Sc3In2AlN6 (Amm2)

The starting structure is that of ScN (Fm-3m), with 1/3 of the Sc replaced by In and 1/6 of the Sc replaced by Al in one ordered arrangement.

The geometry is from HSE06 (our DFT code, 420 eV cutoff) under symmetry constraints. Values from r2SCAN (our DFT code) and the machine-learned potential SevenNet-l3i5 follow a separate relaxation.

Computing times, on virtual CPUs of a shared AMD EPYC server
Method | k-points | One run
HSE06 (our DFT code) | 6×6×6 | 82 s on 4 CPUs
r2SCAN (our DFT code) | 6×6×6 | 86 s on 1 CPU
mBJ (VASP) | 6×6×6 | not given
DD-r2SCANH+SOC (our DFT code) | 3×3×3 | 3.3 min on 2 CPUs
SevenNet-l3i5 | n/a | under 1 s on 1 CPU
One run is the wall time to compute the 12-atom cell from scratch, at fixed geometry with those k-points, plus any analysis of its bands, orbitals and charges, which differs between methods. One run of DD-r2SCANH+SOC (our DFT code) leaves out the run for its permittivity.

{"space_group": "Amm2 (No. 38)", "abc_angstrom": [4.497, 4.502, 13.402], "angles": [90, 90, 90], "sites": [["N", "2b", 0.5, 0, 0.6696], ["N", "2a", 0, 0, 0.822], ["N", "2b", 0.5, 0, 0.9979], ["N", "2a", 0, 0, 0.1706], ["N", "2b", 0.5, 0, 0.3295], ["N", "2a", 0, 0, 0.5152], ["Al", "2a", 0, 0, 0.6694], ["Sc", "2b", 0.5, 0, 0.1653], ["Sc", "2a", 0, 0, 0.3281], ["Sc", "2b", 0.5, 0, 0.8293], ["In", "2a", 0, 0, 0.0015], ["In", "2b", 0.5, 0, 0.5016]]}

Sc has 6 N at 2.11 to 2.51 Å; Al has 6 N at 2.04 to 2.25 Å; In has 6 N at 2.25 to 2.41 Å.

Property | HSE06 | r2SCAN | SevenNet-l3i5
Band gap (eV) | 1.94 | 1.24 | n/a
Formation energy (eV/atom) | −1.071 | −1.201 | −0.992
Volume per atom (Å³) | 11.30 | 11.40 | 11.67
Harmonic-mean electron mass (m_e) | n/a | 0.373 | n/a
Highest TO phonon at Γ (cm⁻¹) | n/a | n/a | 597

At 0 K, PBEsol in our DFT code finds it unstable, with imaginary vibration at the zone centre (down to 136i cm⁻¹).